Relaxed structures from a DFT study of Cr on Al's site in AlN (P63mc)

They can include metastable forms and reference structures, such as a clean host or a free molecule. Learned potentials proposed many of the starting structures, and made any amorphous part.

A periodic cell (Al31CrN32, charge -1, net moment 4 μB), relaxed in HSE06:
64
Lattice="7.7677 2.6908 -4.9791 -1.5535 8.0724 -4.9791 7.7677 2.6908 4.9791" pbc="T T T"
N 4.657 9.866 -8.049
N 7.773 9.86 -8.044
Al 3.109 8.972 -7.458
Al 6.212 8.975 -7.459
N 4.652 6.283 -5.563
N 7.76 6.447 -5.61
N 3.132 8.972 -5.563
N 6.203 8.995 -5.565
N 9.339 8.984 -5.564
N 10.871 11.637 -5.563
Cr 7.777 4.464 -4.977
Al 0.007 7.17 -4.972
Al 3.1 7.179 -4.979
Al 6.21 7.19 -4.975
Al 9.315 7.181 -4.976
Al 4.662 9.874 -4.973
Al 7.772 9.859 -4.98
Al 10.875 9.866 -4.967
Al 12.421 12.559 -4.975
N 1.559 4.487 -3.082
N 4.652 4.486 -3.068
N 10.883 4.483 -3.065
N 3.107 7.175 -3.078
N 6.209 7.181 -3.068
N 9.318 7.177 -3.071
N 12.412 7.185 -3.086
N 4.66 9.859 -3.082
N 7.769 9.853 -3.087
N 10.871 9.868 -3.067
N 13.966 9.875 -3.085
N 7.769 4.482 -2.955
Al -0.005 3.615 -2.477
Al 3.104 3.585 -2.484
Al 6.213 3.588 -2.478
Al 9.323 3.586 -2.474
Al 1.558 6.275 -2.48
Al 4.661 6.278 -2.487
Al 7.765 6.277 -2.478
Al 10.868 6.277 -2.48
Al 3.112 8.966 -2.479
Al 6.215 8.973 -2.484
Al 9.319 8.965 -2.479
Al 12.426 8.97 -2.48
N 1.712 0.81 -0.632
N 3.108 3.59 -0.587
N 6.203 3.593 -0.566
N 9.327 3.584 -0.565
N 13.825 6.201 -0.631
N 4.657 6.28 -0.588
N 7.757 6.284 -0.566
N 10.845 6.275 -0.586
N 9.329 8.946 -0.584
N 6.214 8.966 -0.587
Al 3.119 1.791 0.007
Al 4.651 4.49 0.002
Al 7.765 4.485 0.014
Al 10.883 4.485 -0.001
Al 6.205 7.18 0.003
Al 9.313 7.17 0.006
Al 12.41 7.173 0.005
N 7.766 4.484 1.941
N 10.887 4.49 1.892
Al 6.186 3.577 2.499
Al 9.347 3.573 2.494

A periodic cell (Al31CrN32, charge -2, net moment 5 μB), relaxed in HSE06:
64
Lattice="7.7677 2.6908 -4.9791 -1.5535 8.0724 -4.9791 7.7677 2.6908 4.9791" pbc="T T T"
N 4.654 9.864 -8.047
N 7.776 9.855 -8.041
Al 3.101 8.977 -7.453
Al 6.211 8.972 -7.456
N 7.759 6.475 -5.657
N 4.644 6.286 -5.562
N 3.131 8.972 -5.558
N 6.201 8.995 -5.563
N 9.352 8.975 -5.56
N 10.885 11.629 -5.56
Al 0 7.196 -4.977
Al 3.093 7.182 -4.977
Al 6.224 7.172 -4.983
Al 9.299 7.158 -4.979
Al 7.78 9.845 -4.979
Al 4.658 9.87 -4.97
Al 10.881 9.863 -4.965
Al 12.432 12.585 -4.979
Cr 7.771 4.472 -4.868
N 1.566 4.486 -3.086
N 4.651 4.486 -3.07
N 10.89 4.482 -3.063
N 3.107 7.174 -3.074
N 6.21 7.184 -3.07
N 9.318 7.183 -3.068
N 12.405 7.195 -3.091
N 7.762 9.847 -3.094
N 4.666 9.855 -3.088
N 10.864 9.872 -3.064
N 13.954 9.876 -3.09
N 7.77 4.484 -2.755
Al 3.103 3.584 -2.486
Al 6.211 3.588 -2.464
Al 9.328 3.585 -2.459
Al 1.557 6.266 -2.474
Al 4.666 6.277 -2.492
Al 7.766 6.28 -2.462
Al 10.87 6.279 -2.479
Al 3.121 8.971 -2.475
Al 6.213 8.974 -2.484
Al 9.31 8.971 -2.473
Al 12.421 8.973 -2.478
N 1.732 0.795 -0.685
N 13.801 6.185 -0.683
N 3.104 3.586 -0.59
N 6.173 3.578 -0.554
N 9.366 3.562 -0.551
N 4.661 6.276 -0.592
N 7.755 6.319 -0.553
N 10.844 6.277 -0.587
N 9.329 8.946 -0.579
N 6.214 8.97 -0.588
Al 7.771 4.483 -0.077
Al 3.092 1.782 0.001
Al 4.641 4.484 0.005
Al 10.9 4.485 -0.001
Al 6.202 7.19 0.006
Al 9.316 7.174 0.011
Al 12.435 7.167 -0.004
N 7.763 4.487 1.846
N 10.888 4.496 1.884
Al 6.209 3.593 2.481
Al 9.32 3.588 2.478
Al 7.761 6.279 2.485

A periodic cell (Al31CrN32, charge -3, net moment 4 μB), relaxed in HSE06:
64
Lattice="7.7677 2.6908 -4.9791 -1.5535 8.0724 -4.9791 7.7677 2.6908 4.9791" pbc="T T T"
N 4.641 9.859 -8.037
N 7.771 9.856 -8.036
Al 3.075 8.976 -7.454
Al 6.204 8.98 -7.458
N 7.76 6.401 -5.623
N 3.177 8.981 -5.566
N 6.224 8.989 -5.569
N 9.351 8.962 -5.567
N 4.634 6.301 -5.546
N 10.866 11.614 -5.543
Cr 7.765 4.193 -5.132
Al 9.304 7.149 -4.983
Al -0.014 7.197 -4.973
Al 3.083 7.204 -4.973
Al 6.229 7.176 -4.975
Al 10.877 9.85 -4.954
Al 4.688 9.882 -4.974
Al 7.791 9.858 -4.985
Al 12.425 12.576 -4.965
Al 4.568 4.505 -4.946
N 1.556 4.506 -3.079
N 3.098 7.193 -3.069
N 6.201 7.217 -3.072
N 9.341 7.178 -3.082
N 12.453 7.183 -3.066
N 7.799 9.84 -3.114
N 4.645 9.851 -3.104
N 10.878 9.86 -3.055
N 13.957 9.885 -3.074
N 4.62 4.51 -3.048
N 10.906 4.502 -3.043
N 7.762 4.494 -2.901
Al -0.008 3.601 -2.488
Al 3.085 3.574 -2.472
Al 6.208 3.603 -2.513
Al 9.319 3.604 -2.51
Al 1.557 6.279 -2.477
Al 4.663 6.301 -2.481
Al 7.761 6.288 -2.524
Al 10.904 6.29 -2.463
Al 3.124 8.988 -2.456
Al 9.317 8.968 -2.477
Al 12.439 8.956 -2.466
Al 6.219 9.063 -2.442
N 1.878 0.804 -0.586
N 3.126 3.6 -0.573
N 6.193 3.582 -0.601
N 9.354 3.564 -0.602
N 13.649 6.182 -0.588
N 4.659 6.273 -0.58
N 7.745 6.326 -0.625
N 10.793 6.28 -0.573
N 9.328 8.942 -0.579
N 6.204 8.923 -0.547
Al 7.776 4.508 -0.117
Al 3.193 1.815 0.037
Al 4.678 4.483 0.03
Al 10.871 4.482 0.021
Al 6.206 7.161 0.015
Al 9.278 7.173 0.009
N 7.772 4.594 1.736
N 10.851 4.488 1.905
Al 6.371 3.559 2.592
Al 9.173 3.556 2.586

A periodic cell (Al31CrN32, charge +3), relaxed in DD-RSH-CAM:
64
Lattice="7.7677 2.6908 -4.9791 -1.5535 8.0724 -4.9791 7.7677 2.6908 4.9791" pbc="T T T"
N 7.762 9.863 -8.052
N 4.658 9.857 -8.046
Al 6.216 8.959 -7.446
N 4.649 6.285 -5.562
N 6.219 8.949 -5.552
N 3.088 8.972 -5.558
N 9.307 8.957 -5.559
N 10.877 11.678 -5.559
N 7.771 6.126 -5.507
Cr 7.766 4.482 -4.971
Al 3.088 7.185 -4.957
Al 4.66 9.861 -4.977
Al 7.763 9.858 -4.969
Al 10.871 9.868 -4.967
Al 4.604 4.541 -4.938
Al 6.137 7.195 -4.938
Al 9.395 7.205 -4.937
Al 12.439 12.476 -4.936
N 7.765 4.486 -3.25
N 1.54 4.477 -3.065
N 4.654 4.486 -3.071
N 10.874 4.49 -3.074
N 3.105 7.177 -3.061
N 6.208 7.179 -3.071
N 9.327 7.181 -3.067
N 12.437 7.17 -3.059
N 4.66 9.88 -3.065
N 7.763 9.88 -3.057
N 10.876 9.865 -3.072
N 13.991 9.861 -3.059
Al 6.135 3.541 -2.475
Al 9.399 3.542 -2.473
Al 3.094 3.584 -2.483
Al 1.56 6.271 -2.479
Al 4.65 6.284 -2.462
Al 10.884 6.281 -2.467
Al 7.768 6.37 -2.475
Al 3.116 8.967 -2.479
Al 6.21 8.981 -2.482
Al 9.327 8.99 -2.479
Al 12.423 8.972 -2.487
Al 10.859 11.643 -2.479
N 3.114 3.595 -0.584
N 6.224 3.587 -0.607
N 9.323 3.586 -0.604
N 4.657 6.28 -0.573
N 7.773 6.27 -0.607
N 10.894 6.284 -0.574
N 6.211 8.959 -0.583
N 9.308 8.984 -0.579
N 1.42 0.974 -0.531
N 14.112 6.35 -0.53
Al 3.166 1.849 0.039
Al 4.672 4.499 0.006
Al 7.774 4.481 -0.032
Al 10.879 4.492 0.01
Al 6.206 7.158 0.006
Al 9.326 7.178 0.002
Al 7.748 9.787 0.039
N 7.765 4.485 1.864
N 10.861 4.481 1.922
Al 6.227 3.597 2.401
Al 9.304 3.598 2.4
Al 7.766 6.261 2.4

A periodic cell (Al31CrN32, charge +2, net moment 1 μB), relaxed in DD-RSH-CAM:
64
Lattice="7.7677 2.6908 -4.9791 -1.5535 8.0724 -4.9791 7.7677 2.6908 4.9791" pbc="T T T"
N 4.658 9.862 -8.042
N 7.76 9.865 -8.044
Al 3.097 8.961 -7.457
Al 6.212 8.963 -7.448
N 4.651 6.278 -5.559
N 3.085 8.97 -5.556
N 6.215 8.955 -5.552
N 9.308 8.959 -5.556
N 10.877 11.674 -5.556
N 7.764 6.194 -5.502
Cr 7.768 4.496 -4.979
Al 3.093 7.18 -4.96
Al 4.656 9.862 -4.976
Al 7.761 9.864 -4.969
Al 10.868 9.869 -4.966
Al 4.63 4.517 -4.949
Al 6.155 7.19 -4.942
Al 9.372 7.195 -4.943
Al 12.435 12.509 -4.943
N 7.764 4.488 -3.183
N 1.542 4.48 -3.061
N 4.655 4.488 -3.071
N 10.874 4.489 -3.071
N 3.102 7.176 -3.063
N 6.207 7.177 -3.065
N 9.325 7.179 -3.064
N 12.434 7.174 -3.063
N 4.658 9.874 -3.068
N 7.761 9.874 -3.06
N 10.871 9.868 -3.07
N 13.986 9.86 -3.056
Al 3.101 3.587 -2.481
Al 6.164 3.564 -2.481
Al 9.369 3.565 -2.478
Al 1.555 6.276 -2.476
Al 4.649 6.283 -2.466
Al 7.767 6.336 -2.475
Al 10.882 6.281 -2.472
Al 3.112 8.967 -2.478
Al 6.209 8.976 -2.478
Al 9.323 8.982 -2.477
Al 12.419 8.972 -2.483
N 1.455 0.928 -0.556
N 3.109 3.589 -0.581
N 6.221 3.588 -0.597
N 9.316 3.591 -0.594
N 4.656 6.279 -0.572
N 7.771 6.27 -0.594
N 10.891 6.281 -0.574
N 14.078 6.313 -0.561
N 6.21 8.961 -0.577
N 9.309 8.978 -0.575
Al 3.135 1.827 0.03
Al 4.666 4.493 0.007
Al 7.768 4.483 -0.003
Al 10.875 4.488 0.01
Al 6.208 7.164 0.01
Al 9.325 7.177 0.006
Al 7.752 9.815 0.037
N 7.765 4.487 1.902
N 10.863 4.484 1.918
Al 6.216 3.589 2.439
Al 9.315 3.59 2.44
Al 7.765 6.273 2.44

A periodic cell (Al31CrN32, charge +1, net moment 2 μB), relaxed in DD-RSH-CAM:
64
Lattice="7.7677 2.6908 -4.9791 -1.5535 8.0724 -4.9791 7.7677 2.6908 4.9791" pbc="T T T"
N 7.764 9.866 -8.051
N 4.66 9.867 -8.05
Al 3.104 8.965 -7.463
Al 6.213 8.967 -7.456
N 4.659 6.277 -5.558
N 7.767 6.252 -5.554
N 3.103 8.97 -5.562
N 6.217 8.965 -5.558
N 9.317 8.966 -5.561
N 10.876 11.665 -5.564
Al 4.637 4.499 -4.958
Cr 7.766 4.485 -5.001
Al -0.001 7.149 -4.961
Al 3.102 7.179 -4.969
Al 6.188 7.188 -4.96
Al 9.344 7.188 -4.961
Al 4.661 9.863 -4.975
Al 7.767 9.865 -4.972
Al 10.871 9.868 -4.971
Al 12.428 12.531 -4.96
N 1.549 4.484 -3.073
N 4.658 4.486 -3.068
N 7.765 4.485 -3.126
N 10.872 4.487 -3.071
N 3.104 7.175 -3.071
N 6.212 7.175 -3.07
N 9.318 7.177 -3.071
N 12.425 7.175 -3.068
N 4.658 9.871 -3.071
N 7.764 9.868 -3.068
N 10.873 9.867 -3.072
N 13.982 9.867 -3.071
Al 3.102 3.587 -2.481
Al 6.195 3.578 -2.478
Al 9.339 3.576 -2.479
Al 1.555 6.277 -2.482
Al 4.656 6.282 -2.474
Al 7.766 6.299 -2.478
Al 10.873 6.28 -2.477
Al 3.108 8.966 -2.484
Al 6.211 8.971 -2.482
Al 9.322 8.974 -2.482
Al 12.426 8.972 -2.483
N 1.53 0.909 -0.575
N 3.108 3.587 -0.579
N 6.215 3.587 -0.585
N 9.32 3.589 -0.587
N 4.657 6.28 -0.578
N 7.769 6.275 -0.586
N 10.879 6.277 -0.58
N 14.003 6.291 -0.574
N 6.214 8.969 -0.58
N 9.319 8.972 -0.582
Al 3.128 1.806 0.018
Al 4.661 4.491 0.007
Al 7.767 4.483 0
Al 10.877 4.485 0.007
Al 6.209 7.171 0.005
Al 9.323 7.175 0.003
N 7.765 4.485 1.911
N 10.871 4.486 1.91
Al 6.208 3.587 2.465
Al 9.325 3.586 2.465
Al 7.766 6.284 2.465

A periodic cell (Al31CrN32, net moment 3 μB), relaxed in DD-RSH-CAM:
64
Lattice="7.7677 2.6908 -4.9791 -1.5535 8.0724 -4.9791 7.7677 2.6908 4.9791" pbc="T T T"
N 4.659 9.876 -8.051
N 7.77 9.861 -8.045
Al 3.112 8.972 -7.46
Al 6.21 8.974 -7.46
N 4.654 6.282 -5.558
N 7.739 6.35 -5.576
N 3.134 8.97 -5.562
N 6.21 8.984 -5.563
N 9.329 8.973 -5.563
N 10.875 11.651 -5.563
Al 4.633 4.491 -4.966
Cr 7.783 4.475 -5.036
Al 0.024 7.149 -4.965
Al 3.102 7.177 -4.974
Al 6.195 7.195 -4.967
Al 9.315 7.186 -4.969
Al 4.668 9.874 -4.972
Al 7.77 9.86 -4.978
Al 10.873 9.867 -4.967
Al 12.416 12.555 -4.969
N 1.55 4.483 -3.073
N 4.651 4.488 -3.066
N 7.77 4.482 -3.063
N 10.879 4.484 -3.066
N 3.105 7.176 -3.074
N 6.205 7.181 -3.067
N 9.312 7.171 -3.072
N 12.415 7.184 -3.08
N 4.659 9.87 -3.073
N 7.768 9.856 -3.08
N 10.868 9.869 -3.068
N 13.967 9.873 -3.081
Al -0.013 3.611 -2.49
Al 3.102 3.585 -2.481
Al 6.211 3.596 -2.481
Al 9.325 3.584 -2.478
Al 1.557 6.276 -2.48
Al 4.656 6.28 -2.48
Al 7.758 6.276 -2.482
Al 10.868 6.279 -2.481
Al 3.11 8.966 -2.481
Al 6.212 8.974 -2.481
Al 9.321 8.963 -2.48
Al 12.421 8.973 -2.479
N 1.671 0.829 -0.605
N 3.097 3.58 -0.579
N 6.207 3.595 -0.573
N 9.324 3.585 -0.572
N 4.654 6.281 -0.582
N 7.758 6.28 -0.575
N 10.86 6.273 -0.584
N 13.904 6.267 -0.596
N 9.332 8.945 -0.582
N 6.215 8.98 -0.581
Al 3.142 1.784 0.014
Al 4.649 4.489 0.003
Al 7.767 4.485 0.011
Al 10.881 4.484 0.002
Al 6.204 7.182 0.001
Al 9.318 7.164 0.007
N 7.769 4.484 1.941
N 10.882 4.488 1.9
Al 6.188 3.587 2.49
Al 9.35 3.57 2.486

A periodic cell (Al31CrN32, charge -1, net moment 4 μB), relaxed in DD-RSH-CAM:
64
Lattice="7.7677 2.6908 -4.9791 -1.5535 8.0724 -4.9791 7.7677 2.6908 4.9791" pbc="T T T"
N 4.657 9.871 -8.051
N 7.772 9.864 -8.046
Al 3.111 8.973 -7.457
Al 6.211 8.978 -7.46
N 4.66 6.278 -5.561
N 7.761 6.471 -5.62
N 3.144 8.969 -5.562
N 6.205 9.003 -5.567
N 9.343 8.99 -5.564
N 10.866 11.629 -5.564
Cr 7.772 4.474 -4.981
Al 0.024 7.164 -4.977
Al 3.107 7.176 -4.981
Al 6.213 7.202 -4.98
Al 9.313 7.192 -4.98
Al 4.666 9.876 -4.968
Al 7.774 9.858 -4.977
Al 10.878 9.863 -4.967
Al 12.407 12.554 -4.978
N 1.561 4.49 -3.081
N 4.655 4.485 -3.07
N 10.879 4.481 -3.068
N 3.106 7.176 -3.08
N 6.21 7.179 -3.07
N 9.314 7.176 -3.073
N 12.406 7.187 -3.087
N 7.768 9.85 -3.086
N 4.66 9.857 -3.08
N 10.87 9.868 -3.066
N 13.961 9.88 -3.088
N 7.768 4.481 -2.941
Al -0.007 3.621 -2.482
Al 3.104 3.587 -2.484
Al 6.216 3.593 -2.467
Al 9.318 3.589 -2.462
Al 1.558 6.277 -2.48
Al 4.66 6.278 -2.49
Al 7.764 6.272 -2.47
Al 10.864 6.276 -2.482
Al 3.11 8.965 -2.479
Al 6.214 8.971 -2.484
Al 9.32 8.963 -2.478
Al 12.425 8.971 -2.48
N 1.725 0.799 -0.637
N 3.103 3.584 -0.584
N 6.198 3.593 -0.557
N 9.33 3.582 -0.555
N 13.809 6.188 -0.638
N 4.659 6.279 -0.59
N 7.754 6.289 -0.56
N 10.839 6.269 -0.589
N 9.34 8.937 -0.583
N 6.214 8.977 -0.584
Al 3.129 1.779 0.002
Al 4.646 4.489 0.003
Al 7.765 4.486 0.009
Al 10.884 4.482 0.001
Al 6.203 7.186 0.002
Al 9.314 7.165 0.009
Al 12.402 7.163 0
N 7.766 4.484 1.94
N 10.89 4.492 1.892
Al 6.18 3.577 2.497
Al 9.352 3.571 2.494

A periodic cell (Al31CrN32, charge -2, net moment 5 μB), relaxed in DD-RSH-CAM:
64
Lattice="7.7677 2.6908 -4.9791 -1.5535 8.0724 -4.9791 7.7677 2.6908 4.9791" pbc="T T T"
N 4.655 9.868 -8.05
N 7.775 9.86 -8.044
Al 3.105 8.977 -7.456
Al 6.211 8.975 -7.457
N 7.76 6.496 -5.658
N 4.651 6.283 -5.561
N 3.14 8.967 -5.562
N 6.202 9.004 -5.565
N 9.352 8.984 -5.563
N 10.877 11.625 -5.564
Al 0.011 7.189 -4.982
Al 3.099 7.178 -4.979
Al 6.225 7.183 -4.986
Al 9.3 7.169 -4.983
Al 7.781 9.848 -4.977
Al 4.659 9.873 -4.968
Al 10.881 9.863 -4.966
Al 12.423 12.579 -4.984
Cr 7.772 4.471 -4.882
N 1.567 4.489 -3.085
N 4.653 4.486 -3.071
N 10.885 4.481 -3.067
N 3.108 7.174 -3.077
N 6.211 7.182 -3.071
N 9.315 7.179 -3.071
N 12.402 7.194 -3.091
N 7.763 9.844 -3.093
N 4.664 9.852 -3.088
N 10.866 9.871 -3.065
N 13.953 9.879 -3.089
N 7.769 4.485 -2.74
Al -0.006 3.593 -2.491
Al 3.104 3.585 -2.487
Al 6.213 3.59 -2.456
Al 9.324 3.587 -2.452
Al 1.556 6.269 -2.477
Al 4.667 6.277 -2.492
Al 7.765 6.278 -2.454
Al 10.867 6.277 -2.48
Al 3.117 8.97 -2.478
Al 6.213 8.973 -2.484
Al 9.313 8.968 -2.476
Al 12.423 8.972 -2.477
N 1.752 0.783 -0.687
N 13.783 6.174 -0.685
N 3.102 3.584 -0.589
N 4.661 6.276 -0.592
N 10.837 6.273 -0.589
N 9.337 8.94 -0.582
N 6.214 8.973 -0.587
N 6.171 3.58 -0.548
N 9.362 3.564 -0.546
N 7.752 6.32 -0.546
Al 7.768 4.485 -0.068
Al 3.103 1.777 -0.004
Al 4.638 4.484 0.007
Al 10.897 4.483 0.001
Al 6.2 7.193 0.008
Al 9.315 7.172 0.013
Al 12.426 7.16 -0.007
N 7.763 4.487 1.857
N 10.892 4.497 1.885
Al 6.204 3.59 2.484
Al 9.325 3.585 2.48

A periodic cell (Al31CrN32, charge -3, net moment 4 μB), relaxed in DD-RSH-CAM:
64
Lattice="7.7677 2.6908 -4.9791 -1.5535 8.0724 -4.9791 7.7677 2.6908 4.9791" pbc="T T T"
N 4.641 9.865 -8.038
N 7.777 9.858 -8.037
Al 3.078 8.978 -7.457
Al 6.205 8.981 -7.468
N 7.759 6.439 -5.628
N 3.171 8.977 -5.571
N 6.22 8.999 -5.579
N 9.358 8.966 -5.569
N 4.641 6.296 -5.549
N 10.869 11.617 -5.548
Cr 7.763 4.213 -5.096
Al 4.575 4.495 -4.953
Al -0.007 7.195 -4.976
Al 3.09 7.197 -4.979
Al 6.229 7.19 -4.974
Al 9.304 7.157 -4.983
Al 4.68 9.875 -4.978
Al 7.793 9.855 -4.991
Al 10.88 9.855 -4.959
Al 12.422 12.577 -4.968
N 1.56 4.505 -3.082
N 4.627 4.508 -3.051
N 3.098 7.186 -3.076
N 6.203 7.225 -3.067
N 9.336 7.173 -3.081
N 12.444 7.183 -3.07
N 4.627 9.837 -3.115
N 7.816 9.826 -3.127
N 10.882 9.863 -3.06
N 13.954 9.884 -3.076
N 10.899 4.499 -3.046
N 7.762 4.498 -2.853
Al -0.008 3.614 -2.485
Al 3.09 3.573 -2.475
Al 6.211 3.603 -2.493
Al 9.315 3.602 -2.492
Al 1.56 6.277 -2.478
Al 4.667 6.301 -2.488
Al 7.757 6.291 -2.504
Al 10.899 6.288 -2.468
Al 3.114 8.977 -2.463
Al 9.327 8.961 -2.481
Al 12.438 8.954 -2.468
Al 6.218 9.085 -2.445
N 1.878 0.793 -0.608
N 3.123 3.596 -0.576
N 6.187 3.582 -0.584
N 9.352 3.568 -0.587
N 13.645 6.171 -0.61
N 4.659 6.274 -0.585
N 7.747 6.328 -0.603
N 10.794 6.276 -0.577
N 9.33 8.942 -0.582
N 6.205 8.928 -0.548
Al 7.771 4.51 -0.094
Al 3.182 1.804 0.028
Al 4.669 4.485 0.031
Al 10.874 4.48 0.023
Al 6.203 7.168 0.015
Al 9.287 7.176 0.009
N 7.771 4.593 1.769
N 10.857 4.488 1.902
Al 6.358 3.539 2.579
Al 9.183 3.535 2.572
